NbVO4 (P-6m2)

This crystal was modelled from WVS4 (P-6m2; itself made from WS2 by substitution) by replacing W by Nb, then replacing S by O.

Method
GPAW relaxed the cell in PBE+D3(BJ), with GPAW's PBE PAW data sets, plane waves to 800 eV, Gaussian smearing of 0.1 eV, D3(BJ) dispersion. A copy was also relaxed with LDA (VASP).

Computing times, on virtual CPUs of a shared server
Method | k-points | One run
PBE+D3(BJ) (GPAW) | 16×16×4 | 2.7 min on 8 CPUs
LDA (VASP) | 16×16×4 | not given
TPSS (VASP) | 16×16×4 | not given
One run is the wall time to compute the 6-atom cell from scratch, at fixed geometry with those k-points, plus any analysis of its bands, orbitals and charges, which differs between methods.

The density of states is a broadened average over interpolated bands, and can be 20% or more from the value at the Fermi level itself. PBE+D3(BJ) often misses the gap of magnetic compounds like this one. The spins were started parallel, and another order may lie lower.

Structure
The crystal is hexagonal (P-6m2). Its primitive cell in extended XYZ format, in Å:
6
Lattice="2.862 0 0 -1.431 2.4785 0 0 0 9.6128" pbc="T T T"
O 0 0 3.687
O 0 1.652 8.413
O 0 0 5.926
O 0 1.652 1.2
V 0 1.652 4.806
Nb 0 0 0

Properties
Property | PBE+D3(BJ) | LDA
Formation energy (eV/atom) | −2.076 | −2.398
Spin moment per atom (μB) | 0.01 | 0.01
Volume per atom (Å³) | 11.36 | 10.92
Density of states at E_F (states/eV per atom) | 0.48 | 0.75

It has no band gap in PBE+D3(BJ), and the states at the Fermi level are mainly V d and Nb d.

Experiment
A sample of this composition has been made, with a cell that fits P42/mnm (Ding et al., 2023).